Relaxed structures: C20H8N2S4

Hydrostatic pressure was applied to C20H8N2S4. The atoms and the lattice relaxed at each pressure.

C20H8N2S4 (P21), relaxed in rVV10 (our DFT code):
{"group": "P2_1", "cell": {"a": 12.773, "b": 4.111, "c": 15.326, "beta": 93.84}, "sites": [["C", "2a", 0.0078, 0.6205, 0.5885], ["C", "2a", 0.0125, 0.8916, 0.0926], ["C", "2a", 0.0217, 0.2383, 0.8353], ["C", "2a", 0.0331, 0.8083, 0.6607], ["C", "2a", 0.0566, 0.3885, 0.2928], ["C", "2a", 0.0614, 0.5767, 0.2144], ["C", "2a", 0.1494, 0.2554, 0.3319], ["C", "2a", 0.1584, 0.6133, 0.1777], ["C", "2a", 0.249, 0.2897, 0.2955], ["C", "2a", 0.2533, 0.4703, 0.2147], ["C", "2a", 0.3516, 0.0164, 0.9291], ["C", "2a", 0.3651, 0.2811, 0.5636], ["C", "2a", 0.3811, 0.7422, 0.7873], ["C", "2a", 0.3842, 0.5775, 0.7061], ["C", "2a", 0.4255, 0.1815, 0.2944], ["C", "2a", 0.4292, 0.3561, 0.2127], ["C", "2a", 0.4541, 0.0362, 0.9089], ["C", "2a", 0.467, 0.3672, 0.5853], ["C", "2a", 0.4728, 0.8796, 0.828], ["C", "2a", 0.4796, 0.5411, 0.666], ["H", "2a", 0.0336, 0.5335, 0.9557], ["H", "2a", 0.0603, 0.5213, 0.5425], ["H", "2a", 0.1028, 0.2436, 0.8179], ["H", "2a", 0.1127, 0.8863, 0.6799], ["H", "2a", 0.3159, 0.1131, 0.9859], ["H", "2a", 0.3337, 0.1543, 0.5054], ["H", "2a", 0.4683, 0.808, 0.4545], ["H", "2a", 0.4849, 0.658, 0.0504], ["N", "2a", 0.3353, 0.1506, 0.3343], ["N", "2a", 0.3431, 0.4988, 0.1744], ["S", "2a", 0.1257, 0.0383, 0.4261], ["S", "2a", 0.1464, 0.8437, 0.0822], ["S", "2a", 0.274, 0.8066, 0.8495], ["S", "2a", 0.2809, 0.4045, 0.6422]]}

C20H8N2S4 (P21), relaxed in optPBE-vdW (VASP):
{"group": "P2_1", "cell": {"a": 12.909, "b": 4.174, "c": 15.557, "beta": 93.77}, "sites": [["C", "2a", 0.0043, 0.6264, 0.5898], ["C", "2a", 0.0151, 0.8793, 0.0941], ["C", "2a", 0.0189, 0.2314, 0.8343], ["C", "2a", 0.0299, 0.8109, 0.661], ["C", "2a", 0.0587, 0.3875, 0.2924], ["C", "2a", 0.0633, 0.5714, 0.2147], ["C", "2a", 0.1506, 0.2554, 0.3306], ["C", "2a", 0.1591, 0.605, 0.1779], ["C", "2a", 0.249, 0.2879, 0.2943], ["C", "2a", 0.2531, 0.4646, 0.2144], ["C", "2a", 0.3552, 0.0152, 0.9269], ["C", "2a", 0.3679, 0.2916, 0.5671], ["C", "2a", 0.3845, 0.7453, 0.7874], ["C", "2a", 0.3874, 0.5833, 0.7072], ["C", "2a", 0.4239, 0.1828, 0.2932], ["C", "2a", 0.4275, 0.3545, 0.2126], ["C", "2a", 0.4567, 0.0343, 0.9072], ["C", "2a", 0.4691, 0.3742, 0.5881], ["C", "2a", 0.4754, 0.8794, 0.8275], ["C", "2a", 0.4819, 0.546, 0.6677], ["H", "2a", 0.0304, 0.5192, 0.9534], ["H", "2a", 0.0561, 0.5306, 0.5439], ["H", "2a", 0.0991, 0.2396, 0.8168], ["H", "2a", 0.1087, 0.8888, 0.6794], ["H", "2a", 0.3197, 0.1115, 0.9829], ["H", "2a", 0.3363, 0.1656, 0.5101], ["H", "2a", 0.4671, 0.814, 0.4512], ["H", "2a", 0.4829, 0.6542, 0.0527], ["N", "2a", 0.3346, 0.1515, 0.3325], ["N", "2a", 0.3421, 0.4934, 0.1748], ["S", "2a", 0.1274, 0.0439, 0.4236], ["S", "2a", 0.1471, 0.8287, 0.0837], ["S", "2a", 0.2788, 0.8094, 0.8486], ["S", "2a", 0.2853, 0.4153, 0.6445]]}

C20H8N2S4 (P21), relaxed in r2SCAN+D3(BJ) (our DFT code) (doubtful: it relaxed to a cell whose proportions differ from the given one's by over 8%):
{"group": "P2_1", "cell": {"a": 12.879, "b": 3.926, "c": 15.968, "beta": 93.19}, "sites": [["C", "2a", 0.0014, 0.6559, 0.5879], ["C", "2a", 0.0158, 0.8477, 0.0912], ["C", "2a", 0.0175, 0.2155, 0.8361], ["C", "2a", 0.0272, 0.8282, 0.6602], ["C", "2a", 0.0608, 0.3954, 0.2927], ["C", "2a", 0.0648, 0.5646, 0.2138], ["C", "2a", 0.1526, 0.2688, 0.3315], ["C", "2a", 0.1601, 0.5894, 0.1768], ["C", "2a", 0.2506, 0.294, 0.2951], ["C", "2a", 0.2541, 0.4551, 0.2142], ["C", "2a", 0.3559, 0.9818, 0.9254], ["C", "2a", 0.3665, 0.3282, 0.5636], ["C", "2a", 0.3843, 0.7393, 0.7852], ["C", "2a", 0.3866, 0.593, 0.7044], ["C", "2a", 0.425, 0.1904, 0.295], ["C", "2a", 0.4279, 0.3454, 0.2136], ["C", "2a", 0.4574, 0.0016, 0.9065], ["C", "2a", 0.4674, 0.4067, 0.5848], ["C", "2a", 0.4754, 0.8631, 0.8263], ["C", "2a", 0.4806, 0.5625, 0.665], ["H", "2a", 0.0301, 0.4773, 0.9574], ["H", "2a", 0.0527, 0.5678, 0.5414], ["H", "2a", 0.0973, 0.2283, 0.8187], ["H", "2a", 0.1058, 0.9036, 0.6789], ["H", "2a", 0.3208, 0.0678, 0.9814], ["H", "2a", 0.3348, 0.2134, 0.5063], ["H", "2a", 0.4692, 0.8545, 0.4547], ["H", "2a", 0.4821, 0.6112, 0.0524], ["N", "2a", 0.3363, 0.1665, 0.3341], ["N", "2a", 0.3424, 0.476, 0.1749], ["S", "2a", 0.1297, 0.0739, 0.4255], ["S", "2a", 0.1471, 0.7934, 0.0811], ["S", "2a", 0.2792, 0.7953, 0.8458], ["S", "2a", 0.2847, 0.4367, 0.6413]]}

C20H8N2S4 (P21), relaxed in HSE06+D3(BJ) (our DFT code):
{"group": "P2_1", "cell": {"a": 12.785, "b": 4.024, "c": 15.722, "beta": 93.37}, "sites": [["C", "2a", 0.0032, 0.6461, 0.5884], ["C", "2a", 0.0154, 0.8595, 0.092], ["C", "2a", 0.0186, 0.2216, 0.8359], ["C", "2a", 0.0291, 0.8224, 0.6601], ["C", "2a", 0.0595, 0.3931, 0.2926], ["C", "2a", 0.0639, 0.5671, 0.2139], ["C", "2a", 0.1514, 0.265, 0.3313], ["C", "2a", 0.1595, 0.5949, 0.1769], ["C", "2a", 0.2502, 0.2933, 0.2948], ["C", "2a", 0.254, 0.4583, 0.2143], ["C", "2a", 0.354, 0.9908, 0.9264], ["C", "2a", 0.366, 0.3148, 0.565], ["C", "2a", 0.3832, 0.7407, 0.7863], ["C", "2a", 0.3859, 0.5885, 0.7054], ["C", "2a", 0.4252, 0.1898, 0.2944], ["C", "2a", 0.4284, 0.3491, 0.2132], ["C", "2a", 0.4559, 0.012, 0.9073], ["C", "2a", 0.4671, 0.3968, 0.5855], ["C", "2a", 0.4743, 0.8684, 0.8269], ["C", "2a", 0.4801, 0.5582, 0.6658], ["H", "2a", 0.0305, 0.4931, 0.9564], ["H", "2a", 0.0549, 0.5549, 0.5419], ["H", "2a", 0.0991, 0.2323, 0.8186], ["H", "2a", 0.1082, 0.8984, 0.6786], ["H", "2a", 0.3186, 0.0795, 0.9827], ["H", "2a", 0.3343, 0.1948, 0.5078], ["H", "2a", 0.4692, 0.8434, 0.4543], ["H", "2a", 0.4835, 0.6258, 0.0517], ["N", "2a", 0.336, 0.1644, 0.3334], ["N", "2a", 0.3427, 0.4812, 0.175], ["S", "2a", 0.1284, 0.0643, 0.4247], ["S", "2a", 0.1472, 0.8061, 0.0819], ["S", "2a", 0.2776, 0.7977, 0.8473], ["S", "2a", 0.2839, 0.4257, 0.6429]]}

C20H8N2S4 (P21), relaxed in rev-vdW-DF2 (CP2K):
{"group": "P2_1", "cell": {"a": 12.917, "b": 3.971, "c": 15.861, "beta": 93.31}, "sites": [["C", "2a", 0.0035, 0.6373, 0.5887], ["C", "2a", 0.0148, 0.8692, 0.0924], ["C", "2a", 0.0188, 0.2272, 0.8352], ["C", "2a", 0.029, 0.8184, 0.6606], ["C", "2a", 0.0594, 0.3918, 0.2926], ["C", "2a", 0.0637, 0.5703, 0.2143], ["C", "2a", 0.1514, 0.2614, 0.3311], ["C", "2a", 0.1593, 0.5995, 0.1773], ["C", "2a", 0.2497, 0.2904, 0.2947], ["C", "2a", 0.2533, 0.4604, 0.2142], ["C", "2a", 0.3559, 0.0019, 0.9269], ["C", "2a", 0.3667, 0.3073, 0.565], ["C", "2a", 0.3841, 0.7412, 0.7867], ["C", "2a", 0.3866, 0.5861, 0.7062], ["C", "2a", 0.4246, 0.1842, 0.2938], ["C", "2a", 0.4276, 0.3482, 0.2127], ["C", "2a", 0.4577, 0.019, 0.9073], ["C", "2a", 0.4679, 0.3874, 0.5865], ["C", "2a", 0.4754, 0.8699, 0.8273], ["C", "2a", 0.4808, 0.5514, 0.6667], ["H", "2a", 0.0313, 0.506, 0.9559], ["H", "2a", 0.0555, 0.5426, 0.5424], ["H", "2a", 0.0992, 0.2378, 0.8175], ["H", "2a", 0.1081, 0.8966, 0.6793], ["H", "2a", 0.3209, 0.096, 0.9833], ["H", "2a", 0.3351, 0.1868, 0.5073], ["H", "2a", 0.4679, 0.8298, 0.4529], ["H", "2a", 0.4811, 0.6346, 0.0521], ["N", "2a", 0.3355, 0.1559, 0.3338], ["N", "2a", 0.342, 0.4853, 0.1739], ["S", "2a", 0.1287, 0.0538, 0.425], ["S", "2a", 0.1472, 0.8165, 0.0818], ["S", "2a", 0.2781, 0.8042, 0.8478], ["S", "2a", 0.2836, 0.4237, 0.643]]}

C20H8N2S4 (P21), at 1.5 GPa, relaxed in rVV10 (our DFT code):
{"group": "P2_1", "cell": {"a": 12.651, "b": 3.783, "c": 15.544, "beta": 93.26}, "sites": [["C", "2a", 0.0071, 0.6311, 0.5868], ["C", "2a", 0.0108, 0.8882, 0.089], ["C", "2a", 0.0225, 0.2417, 0.837], ["C", "2a", 0.0327, 0.8177, 0.6604], ["C", "2a", 0.0581, 0.3986, 0.2932], ["C", "2a", 0.0623, 0.5829, 0.2134], ["C", "2a", 0.1519, 0.2684, 0.3335], ["C", "2a", 0.1596, 0.6151, 0.1755], ["C", "2a", 0.2519, 0.2989, 0.2964], ["C", "2a", 0.2555, 0.4712, 0.2133], ["C", "2a", 0.3476, 0.9923, 0.9325], ["C", "2a", 0.3591, 0.2959, 0.5591], ["C", "2a", 0.3754, 0.7299, 0.788], ["C", "2a", 0.3777, 0.5757, 0.7048], ["C", "2a", 0.4298, 0.1831, 0.2951], ["C", "2a", 0.4327, 0.3469, 0.2114], ["C", "2a", 0.451, 0.0116, 0.9121], ["C", "2a", 0.4618, 0.3801, 0.582], ["C", "2a", 0.4687, 0.862, 0.8298], ["C", "2a", 0.4741, 0.5451, 0.6644], ["H", "2a", 0.0371, 0.5251, 0.9603], ["H", "2a", 0.0605, 0.5302, 0.5405], ["H", "2a", 0.104, 0.2499, 0.8187], ["H", "2a", 0.1131, 0.8942, 0.6807], ["H", "2a", 0.3125, 0.0861, 0.9904], ["H", "2a", 0.3281, 0.1746, 0.4996], ["H", "2a", 0.4723, 0.8252, 0.4577], ["H", "2a", 0.4863, 0.6291, 0.0466], ["N", "2a", 0.3393, 0.1599, 0.3362], ["N", "2a", 0.3455, 0.4899, 0.1718], ["S", "2a", 0.1278, 0.054, 0.4294], ["S", "2a", 0.1457, 0.8368, 0.0776], ["S", "2a", 0.268, 0.7911, 0.8513], ["S", "2a", 0.2738, 0.4093, 0.6388]]}

C20H8N2S4 (P21), at 1.5 GPa, relaxed in optPBE-vdW (VASP):
{"group": "P2_1", "cell": {"a": 12.73, "b": 3.832, "c": 15.672, "beta": 93.26}, "sites": [["C", "2a", 0.0054, 0.6337, 0.5876], ["C", "2a", 0.012, 0.8833, 0.0903], ["C", "2a", 0.0213, 0.2397, 0.8361], ["C", "2a", 0.0312, 0.8187, 0.6605], ["C", "2a", 0.0588, 0.3982, 0.293], ["C", "2a", 0.0629, 0.5809, 0.2137], ["C", "2a", 0.1521, 0.2678, 0.3327], ["C", "2a", 0.1596, 0.6113, 0.1758], ["C", "2a", 0.2516, 0.2974, 0.2956], ["C", "2a", 0.255, 0.4682, 0.2132], ["C", "2a", 0.3499, 0.9923, 0.9312], ["C", "2a", 0.361, 0.2998, 0.5617], ["C", "2a", 0.3778, 0.7316, 0.7882], ["C", "2a", 0.3801, 0.5775, 0.7058], ["C", "2a", 0.4284, 0.1832, 0.2942], ["C", "2a", 0.4313, 0.3465, 0.2113], ["C", "2a", 0.4528, 0.0121, 0.911], ["C", "2a", 0.4634, 0.3817, 0.5841], ["C", "2a", 0.4705, 0.8629, 0.8295], ["C", "2a", 0.4759, 0.5462, 0.6658], ["H", "2a", 0.0354, 0.5201, 0.9585], ["H", "2a", 0.0582, 0.5345, 0.5415], ["H", "2a", 0.1023, 0.2503, 0.8178], ["H", "2a", 0.1112, 0.895, 0.6803], ["H", "2a", 0.315, 0.0861, 0.9885], ["H", "2a", 0.3297, 0.1785, 0.5031], ["H", "2a", 0.4713, 0.8256, 0.4554], ["H", "2a", 0.485, 0.6292, 0.0481], ["N", "2a", 0.3385, 0.1597, 0.3349], ["N", "2a", 0.3445, 0.4876, 0.1721], ["S", "2a", 0.1284, 0.0563, 0.4275], ["S", "2a", 0.1457, 0.8297, 0.079], ["S", "2a", 0.2713, 0.7924, 0.8508], ["S", "2a", 0.2769, 0.414, 0.6407]]}

C20H8N2S4 (P21), at 1.5 GPa, relaxed in r2SCAN+D3(BJ) (our DFT code):
{"group": "P2_1", "cell": {"a": 12.648, "b": 3.754, "c": 15.583, "beta": 93.19}, "sites": [["C", "2a", 0.0052, 0.6367, 0.5864], ["C", "2a", 0.0119, 0.8791, 0.0893], ["C", "2a", 0.0214, 0.2374, 0.8367], ["C", "2a", 0.0311, 0.8207, 0.6598], ["C", "2a", 0.0588, 0.3985, 0.2934], ["C", "2a", 0.0629, 0.5797, 0.2136], ["C", "2a", 0.1522, 0.2679, 0.3333], ["C", "2a", 0.1595, 0.6092, 0.1756], ["C", "2a", 0.2517, 0.2969, 0.296], ["C", "2a", 0.255, 0.4665, 0.2133], ["C", "2a", 0.3501, 0.9904, 0.931], ["C", "2a", 0.3607, 0.3034, 0.5602], ["C", "2a", 0.3777, 0.7326, 0.7874], ["C", "2a", 0.3799, 0.5799, 0.7047], ["C", "2a", 0.4285, 0.1836, 0.2949], ["C", "2a", 0.4312, 0.3455, 0.2117], ["C", "2a", 0.4532, 0.0092, 0.9111], ["C", "2a", 0.4632, 0.3848, 0.5827], ["C", "2a", 0.4707, 0.8618, 0.8292], ["C", "2a", 0.4757, 0.5481, 0.6647], ["H", "2a", 0.0355, 0.5145, 0.96], ["H", "2a", 0.0578, 0.5385, 0.5399], ["H", "2a", 0.1024, 0.2488, 0.8184], ["H", "2a", 0.1111, 0.8976, 0.6796], ["H", "2a", 0.3151, 0.0834, 0.9885], ["H", "2a", 0.3295, 0.183, 0.5013], ["H", "2a", 0.4716, 0.8293, 0.457], ["H", "2a", 0.4846, 0.6243, 0.0476], ["N", "2a", 0.3386, 0.1603, 0.3355], ["N", "2a", 0.3444, 0.4853, 0.1723], ["S", "2a", 0.1285, 0.0586, 0.4287], ["S", "2a", 0.1455, 0.8251, 0.0782], ["S", "2a", 0.2713, 0.7942, 0.8501], ["S", "2a", 0.2767, 0.4174, 0.6393]]}

C20H8N2S4 (P21), at 1.5 GPa, relaxed in HSE06+D3(BJ) (our DFT code):
{"group": "P2_1", "cell": {"a": 12.592, "b": 3.772, "c": 15.532, "beta": 93.15}, "sites": [["C", "2a", 0.006, 0.6387, 0.5864], ["C", "2a", 0.0117, 0.8774, 0.089], ["C", "2a", 0.0221, 0.236, 0.8372], ["C", "2a", 0.0321, 0.8217, 0.6596], ["C", "2a", 0.0582, 0.3981, 0.2933], ["C", "2a", 0.0624, 0.578, 0.2132], ["C", "2a", 0.1514, 0.2681, 0.3332], ["C", "2a", 0.159, 0.6068, 0.1751], ["C", "2a", 0.2514, 0.297, 0.2958], ["C", "2a", 0.2548, 0.4646, 0.2132], ["C", "2a", 0.3489, 0.9888, 0.931], ["C", "2a", 0.3603, 0.3054, 0.5604], ["C", "2a", 0.3773, 0.7322, 0.7877], ["C", "2a", 0.3797, 0.5795, 0.7048], ["C", "2a", 0.4285, 0.1851, 0.2949], ["C", "2a", 0.4313, 0.3453, 0.2116], ["C", "2a", 0.4522, 0.0088, 0.9113], ["C", "2a", 0.4628, 0.3876, 0.5824], ["C", "2a", 0.4701, 0.8615, 0.8293], ["C", "2a", 0.4754, 0.5499, 0.6646], ["H", "2a", 0.0357, 0.5126, 0.9604], ["H", "2a", 0.0589, 0.5413, 0.5396], ["H", "2a", 0.1035, 0.2469, 0.8192], ["H", "2a", 0.1124, 0.8989, 0.6791], ["H", "2a", 0.3136, 0.0812, 0.9885], ["H", "2a", 0.329, 0.1856, 0.5013], ["H", "2a", 0.4718, 0.8336, 0.4576], ["H", "2a", 0.4857, 0.6247, 0.0472], ["N", "2a", 0.3384, 0.1628, 0.3352], ["N", "2a", 0.3445, 0.4831, 0.1724], ["S", "2a", 0.1278, 0.0599, 0.4284], ["S", "2a", 0.1454, 0.8228, 0.078], ["S", "2a", 0.2706, 0.7922, 0.8502], ["S", "2a", 0.2765, 0.4161, 0.6397]]}

C20H8N2S4 (P21), at 1.5 GPa, relaxed in rev-vdW-DF2 (CP2K):
{"group": "P2_1", "cell": {"a": 12.711, "b": 3.763, "c": 15.593, "beta": 93.25}, "sites": [["C", "2a", 0.0062, 0.6254, 0.587], ["C", "2a", 0.0112, 0.8909, 0.0898], ["C", "2a", 0.022, 0.2429, 0.8363], ["C", "2a", 0.0319, 0.8149, 0.6603], ["C", "2a", 0.0584, 0.3966, 0.2933], ["C", "2a", 0.0625, 0.5832, 0.2138], ["C", "2a", 0.1518, 0.2647, 0.3332], ["C", "2a", 0.1593, 0.6164, 0.1761], ["C", "2a", 0.2514, 0.2962, 0.2961], ["C", "2a", 0.2548, 0.4715, 0.2137], ["C", "2a", 0.3503, 0.0025, 0.9317], ["C", "2a", 0.3611, 0.2904, 0.5606], ["C", "2a", 0.3775, 0.7336, 0.7879], ["C", "2a", 0.3798, 0.5755, 0.7054], ["C", "2a", 0.4285, 0.1805, 0.2945], ["C", "2a", 0.4312, 0.348, 0.2115], ["C", "2a", 0.4534, 0.02, 0.9111], ["C", "2a", 0.4636, 0.3728, 0.5835], ["C", "2a", 0.4706, 0.8662, 0.8294], ["C", "2a", 0.4757, 0.5414, 0.6654], ["H", "2a", 0.0367, 0.5293, 0.9595], ["H", "2a", 0.0595, 0.5226, 0.5408], ["H", "2a", 0.1035, 0.2515, 0.818], ["H", "2a", 0.1122, 0.8934, 0.6803], ["H", "2a", 0.3156, 0.101, 0.9894], ["H", "2a", 0.3301, 0.1664, 0.5012], ["H", "2a", 0.4705, 0.8131, 0.4559], ["H", "2a", 0.4838, 0.6393, 0.048], ["N", "2a", 0.3384, 0.1545, 0.3359], ["N", "2a", 0.3444, 0.4931, 0.1719], ["S", "2a", 0.1283, 0.0466, 0.4287], ["S", "2a", 0.1458, 0.8401, 0.0785], ["S", "2a", 0.2705, 0.7987, 0.8509], ["S", "2a", 0.2759, 0.409, 0.6397]]}

C20H8N2S4 (P21), at 3 GPa, relaxed in rVV10 (our DFT code):
{"group": "P2_1", "cell": {"a": 12.552, "b": 3.682, "c": 15.31, "beta": 93.22}, "sites": [["C", "2a", 0.0078, 0.6145, 0.5861], ["C", "2a", 0.009, 0.9039, 0.0882], ["C", "2a", 0.0237, 0.2509, 0.8368], ["C", "2a", 0.0333, 0.8083, 0.6603], ["C", "2a", 0.0583, 0.3968, 0.2937], ["C", "2a", 0.0623, 0.5892, 0.2134], ["C", "2a", 0.1528, 0.2655, 0.3347], ["C", "2a", 0.16, 0.626, 0.1749], ["C", "2a", 0.2533, 0.3, 0.297], ["C", "2a", 0.2566, 0.4778, 0.2127], ["C", "2a", 0.3452, 0.004, 0.9361], ["C", "2a", 0.3561, 0.2829, 0.5573], ["C", "2a", 0.3719, 0.7293, 0.7896], ["C", "2a", 0.374, 0.5705, 0.7052], ["C", "2a", 0.4321, 0.1802, 0.2949], ["C", "2a", 0.4347, 0.3483, 0.21], ["C", "2a", 0.4492, 0.0211, 0.9148], ["C", "2a", 0.4595, 0.3683, 0.581], ["C", "2a", 0.4661, 0.8642, 0.8317], ["C", "2a", 0.4711, 0.5382, 0.6645], ["H", "2a", 0.04, 0.5434, 0.9613], ["H", "2a", 0.0617, 0.507, 0.5399], ["H", "2a", 0.1056, 0.257, 0.8177], ["H", "2a", 0.1143, 0.885, 0.6814], ["H", "2a", 0.3106, 0.1043, 0.9948], ["H", "2a", 0.3258, 0.1577, 0.4967], ["H", "2a", 0.4737, 0.8106, 0.4586], ["H", "2a", 0.4871, 0.6424, 0.0442], ["N", "2a", 0.3413, 0.1559, 0.337], ["N", "2a", 0.3469, 0.496, 0.1701], ["S", "2a", 0.1283, 0.0416, 0.4314], ["S", "2a", 0.1449, 0.8548, 0.0758], ["S", "2a", 0.2643, 0.7959, 0.8543], ["S", "2a", 0.2698, 0.4004, 0.6377]]}

C20H8N2S4 (P21), at 3 GPa, relaxed in optPBE-vdW (VASP):
{"group": "P2_1", "cell": {"a": 12.619, "b": 3.715, "c": 15.42, "beta": 93.19}, "sites": [["C", "2a", 0.0067, 0.6178, 0.5865], ["C", "2a", 0.0098, 0.899, 0.089], ["C", "2a", 0.0231, 0.2489, 0.8363], ["C", "2a", 0.0326, 0.8103, 0.6602], ["C", "2a", 0.0584, 0.3967, 0.2936], ["C", "2a", 0.0624, 0.5872, 0.2136], ["C", "2a", 0.1525, 0.2649, 0.334], ["C", "2a", 0.1595, 0.6218, 0.1751], ["C", "2a", 0.2525, 0.2981, 0.2964], ["C", "2a", 0.2557, 0.4742, 0.2126], ["C", "2a", 0.3475, 0.0055, 0.9347], ["C", "2a", 0.358, 0.2859, 0.5595], ["C", "2a", 0.3743, 0.7315, 0.7896], ["C", "2a", 0.3764, 0.5721, 0.706], ["C", "2a", 0.4304, 0.1795, 0.2942], ["C", "2a", 0.433, 0.347, 0.21], ["C", "2a", 0.4511, 0.0217, 0.9138], ["C", "2a", 0.4611, 0.3687, 0.5828], ["C", "2a", 0.4682, 0.8647, 0.8314], ["C", "2a", 0.4731, 0.5385, 0.6656], ["H", "2a", 0.0387, 0.5386, 0.9601], ["H", "2a", 0.0603, 0.5123, 0.5403], ["H", "2a", 0.1045, 0.2579, 0.8172], ["H", "2a", 0.1132, 0.887, 0.6808], ["H", "2a", 0.3129, 0.106, 0.9929], ["H", "2a", 0.3272, 0.1609, 0.4997], ["H", "2a", 0.4726, 0.8093, 0.4567], ["H", "2a", 0.4856, 0.6416, 0.0454], ["N", "2a", 0.3401, 0.1553, 0.3361], ["N", "2a", 0.3456, 0.4929, 0.1703], ["S", "2a", 0.1283, 0.0441, 0.4299], ["S", "2a", 0.1446, 0.8475, 0.0769], ["S", "2a", 0.2675, 0.7997, 0.8536], ["S", "2a", 0.2728, 0.4049, 0.6393]]}

C20H8N2S4 (P21), at 3 GPa, relaxed in r2SCAN+D3(BJ) (our DFT code):
{"group": "P2_1", "cell": {"a": 12.534, "b": 3.652, "c": 15.326, "beta": 93.18}, "sites": [["C", "2a", 0.0063, 0.6205, 0.5856], ["C", "2a", 0.0101, 0.8966, 0.0883], ["C", "2a", 0.0228, 0.2483, 0.8367], ["C", "2a", 0.0323, 0.812, 0.6597], ["C", "2a", 0.0587, 0.3975, 0.2939], ["C", "2a", 0.0627, 0.5869, 0.2135], ["C", "2a", 0.1529, 0.2653, 0.3345], ["C", "2a", 0.1599, 0.6207, 0.1749], ["C", "2a", 0.253, 0.2979, 0.2967], ["C", "2a", 0.2561, 0.4732, 0.2127], ["C", "2a", 0.3471, 0.0029, 0.9346], ["C", "2a", 0.3575, 0.2878, 0.5582], ["C", "2a", 0.3737, 0.7318, 0.7889], ["C", "2a", 0.3757, 0.5738, 0.7049], ["C", "2a", 0.4309, 0.1797, 0.2948], ["C", "2a", 0.4333, 0.3464, 0.2104], ["C", "2a", 0.4509, 0.0189, 0.9138], ["C", "2a", 0.4607, 0.3707, 0.5816], ["C", "2a", 0.4678, 0.8638, 0.831], ["C", "2a", 0.4726, 0.5398, 0.6646], ["H", "2a", 0.0384, 0.535, 0.9613], ["H", "2a", 0.0597, 0.5157, 0.5391], ["H", "2a", 0.1042, 0.2581, 0.8176], ["H", "2a", 0.1128, 0.8892, 0.6803], ["H", "2a", 0.3125, 0.1026, 0.9928], ["H", "2a", 0.3269, 0.1628, 0.4982], ["H", "2a", 0.473, 0.8118, 0.458], ["H", "2a", 0.4858, 0.6375, 0.045], ["N", "2a", 0.3406, 0.1558, 0.3365], ["N", "2a", 0.3459, 0.4912, 0.1705], ["S", "2a", 0.1287, 0.0464, 0.4308], ["S", "2a", 0.1448, 0.8442, 0.0762], ["S", "2a", 0.2671, 0.8, 0.8529], ["S", "2a", 0.2723, 0.407, 0.6379]]}

C20H8N2S4 (P21), at 3 GPa, relaxed in HSE06+D3(BJ) (our DFT code):
{"group": "P2_1", "cell": {"a": 12.484, "b": 3.658, "c": 15.292, "beta": 93.13}, "sites": [["C", "2a", 0.0069, 0.6229, 0.5854], ["C", "2a", 0.0099, 0.8949, 0.088], ["C", "2a", 0.0234, 0.2475, 0.8372], ["C", "2a", 0.0331, 0.8134, 0.6594], ["C", "2a", 0.0582, 0.3975, 0.2938], ["C", "2a", 0.0622, 0.5856, 0.2132], ["C", "2a", 0.1522, 0.2659, 0.3345], ["C", "2a", 0.1594, 0.6183, 0.1744], ["C", "2a", 0.2527, 0.2982, 0.2965], ["C", "2a", 0.2559, 0.4712, 0.2126], ["C", "2a", 0.3459, 0.0007, 0.9343], ["C", "2a", 0.3572, 0.2896, 0.5583], ["C", "2a", 0.3734, 0.7314, 0.789], ["C", "2a", 0.3756, 0.5734, 0.7048], ["C", "2a", 0.4309, 0.1813, 0.2949], ["C", "2a", 0.4335, 0.3461, 0.2104], ["C", "2a", 0.4499, 0.0181, 0.9139], ["C", "2a", 0.4604, 0.3732, 0.5812], ["C", "2a", 0.4672, 0.8633, 0.831], ["C", "2a", 0.4723, 0.5416, 0.6644], ["H", "2a", 0.0386, 0.5331, 0.9617], ["H", "2a", 0.0605, 0.5188, 0.5387], ["H", "2a", 0.1053, 0.2568, 0.8184], ["H", "2a", 0.114, 0.8909, 0.6797], ["H", "2a", 0.311, 0.0996, 0.9926], ["H", "2a", 0.3265, 0.1651, 0.4982], ["H", "2a", 0.4732, 0.8157, 0.4587], ["H", "2a", 0.4869, 0.6375, 0.0447], ["N", "2a", 0.3404, 0.1585, 0.3363], ["N", "2a", 0.3459, 0.4887, 0.1707], ["S", "2a", 0.1281, 0.0481, 0.4307], ["S", "2a", 0.1447, 0.8417, 0.0761], ["S", "2a", 0.2664, 0.7975, 0.8528], ["S", "2a", 0.2721, 0.4058, 0.6382]]}

C20H8N2S4 (P21), at 3 GPa, relaxed in rev-vdW-DF2 (CP2K):
{"group": "P2_1", "cell": {"a": 12.6, "b": 3.655, "c": 15.347, "beta": 93.19}, "sites": [["C", "2a", 0.0071, 0.61, 0.5861], ["C", "2a", 0.0094, 0.9063, 0.0886], ["C", "2a", 0.0233, 0.2523, 0.8364], ["C", "2a", 0.0328, 0.8067, 0.6601], ["C", "2a", 0.0585, 0.3954, 0.2938], ["C", "2a", 0.0624, 0.5897, 0.2137], ["C", "2a", 0.1527, 0.262, 0.3344], ["C", "2a", 0.1597, 0.6266, 0.1752], ["C", "2a", 0.2528, 0.2971, 0.2967], ["C", "2a", 0.256, 0.4772, 0.2129], ["C", "2a", 0.3476, 0.0141, 0.9355], ["C", "2a", 0.3576, 0.2779, 0.5583], ["C", "2a", 0.3735, 0.7325, 0.7896], ["C", "2a", 0.3756, 0.5702, 0.7057], ["C", "2a", 0.4309, 0.1772, 0.2945], ["C", "2a", 0.4334, 0.3483, 0.2102], ["C", "2a", 0.4512, 0.0286, 0.914], ["C", "2a", 0.4609, 0.3612, 0.5822], ["C", "2a", 0.4677, 0.8672, 0.8314], ["C", "2a", 0.4725, 0.5343, 0.6653], ["H", "2a", 0.0398, 0.5469, 0.961], ["H", "2a", 0.0612, 0.501, 0.5398], ["H", "2a", 0.1052, 0.2593, 0.8171], ["H", "2a", 0.1137, 0.8858, 0.681], ["H", "2a", 0.3134, 0.1192, 0.9942], ["H", "2a", 0.3273, 0.1504, 0.4978], ["H", "2a", 0.4721, 0.7989, 0.4571], ["H", "2a", 0.4846, 0.651, 0.0453], ["N", "2a", 0.3405, 0.1506, 0.3369], ["N", "2a", 0.346, 0.4977, 0.1699], ["S", "2a", 0.1287, 0.0349, 0.431], ["S", "2a", 0.145, 0.8574, 0.0763], ["S", "2a", 0.2663, 0.8038, 0.8541], ["S", "2a", 0.2713, 0.4005, 0.6383]]}
